Relaxed structures: Hf2RuRh

Films of Hf2RuRh with (110) faces were cut to different thicknesses. Each has the bulk's composition, and bare surfaces. The in-plane lattice was held at the bulk's, and all atoms relaxed.

Hf2RuRh (Fm-3m), relaxed in r2SCAN+rVV10+SOC:
{"group": "Fm-3m", "cell": {"a": 6.455}, "sites": [["Hf", "8c", 0.25, 0.25, 0.25], ["Rh", "4b", 0, 0, 0.5], ["Ru", "4a", 0, 0, 0]]}

The (110) surface of Hf2RuRh (Fm-3m), 4.6 Å film, relaxed in r2SCAN:
8
Lattice="4.5817 0 0 0 6.4795 0 0 0 15.2771" pbc="T T F"
Hf 0 1.625 6.509
Hf 0 4.855 6.509
Rh 2.291 0 6.65
Ru 2.291 3.24 6.698
Ru 0 0 8.579
Rh 0 3.24 8.627
Hf 2.291 1.615 8.768
Hf 2.291 4.864 8.768

The (110) surface of Hf2RuRh (Fm-3m), 4.6 Å film, relaxed in PBEsol:
8
Lattice="4.5519 0 0 0 6.4373 0 0 0 15.2771" pbc="T T F"
Hf 0 1.615 6.511
Hf 0 4.823 6.511
Rh 2.276 0 6.656
Ru 2.276 3.219 6.709
Ru 0 0 8.568
Rh 0 3.219 8.621
Hf 2.276 1.604 8.766
Hf 2.276 4.833 8.766

The (110) surface of Hf2RuRh (Fm-3m), 6.8 Å film, relaxed in r2SCAN:
12
Lattice="4.5817 0 0 0 6.4795 0 0 0 17.5542" pbc="T T F"
Hf 0 1.629 6.457
Hf 0 4.851 6.457
Rh 2.291 0 6.65
Ru 2.291 3.24 6.657
Ru 0 0 8.777
Hf 2.291 1.632 8.777
Rh 0 3.24 8.777
Hf 2.291 4.847 8.777
Rh 2.291 0 10.904
Ru 2.291 3.24 10.897
Hf 0 1.629 11.097
Hf 0 4.851 11.097

The (110) surface of Hf2RuRh (Fm-3m), 6.8 Å film, relaxed in PBEsol:
12
Lattice="4.5519 0 0 0 6.4373 0 0 0 17.5542" pbc="T T F"
Hf 0 1.619 6.474
Hf 0 4.819 6.474
Rh 2.276 0 6.657
Ru 2.276 3.219 6.667
Ru 0 0 8.777
Hf 2.276 1.621 8.777
Rh 0 3.219 8.777
Hf 2.276 4.816 8.777
Rh 2.276 0 10.897
Ru 2.276 3.219 10.887
Hf 0 1.619 11.08
Hf 0 4.819 11.08

The (110) surface of Hf2RuRh (Fm-3m), 9.1 Å film, relaxed in r2SCAN:
16
Lattice="4.5817 0 0 0 6.4795 0 0 0 19.8312" pbc="T T F"
Hf 0 1.632 6.428
Hf 0 4.848 6.428
Rh 2.291 0 6.658
Ru 2.291 3.24 6.681
Ru 0 0 8.743
Hf 2.291 1.625 8.743
Hf 2.291 4.855 8.743
Rh 0 3.24 8.764
Rh 2.291 0 11.067
Hf 0 1.615 11.088
Ru 2.291 3.24 11.088
Hf 0 4.865 11.088
Ru 0 0 13.15
Rh 0 3.24 13.173
Hf 2.291 1.608 13.404
Hf 2.291 4.872 13.404

The (110) surface of Hf2RuRh (Fm-3m), 9.1 Å film, relaxed in PBEsol:
16
Lattice="4.5519 0 0 0 6.4373 0 0 0 19.8312" pbc="T T F"
Hf 0 1.621 6.452
Hf 0 4.817 6.452
Rh 2.276 0 6.673
Ru 2.276 3.219 6.7
Ru 0 0 8.746
Hf 2.276 1.614 8.755
Rh 0 3.219 8.771
Hf 2.276 4.823 8.755
Rh 2.276 0 11.061
Hf 0 1.605 11.076
Ru 2.276 3.219 11.086
Hf 0 4.832 11.076
Ru 0 0 13.131
Rh 0 3.219 13.158
Hf 2.276 1.598 13.379
Hf 2.276 4.839 13.379

The (110) surface of Hf2RuRh (Fm-3m), 9.1 Å film, relaxed in r2SCAN+rVV10+SOC:
16
Lattice="4.5646 0 0 0 6.4553 0 0 0 19.8312" pbc="T T F"
Hf 0 1.625 6.431
Hf 0 4.83 6.431
Rh 2.282 0 6.666
Ru 2.282 3.228 6.688
Ru 0 0 8.749
Hf 2.282 1.618 8.749
Hf 2.282 4.837 8.749
Rh 0 3.228 8.768
Rh 2.282 0 11.063
Hf 0 1.609 11.082
Ru 2.282 3.228 11.082
Hf 0 4.846 11.082
Ru 0 0 13.143
Rh 0 3.228 13.165
Hf 2.282 1.603 13.4
Hf 2.282 4.853 13.4
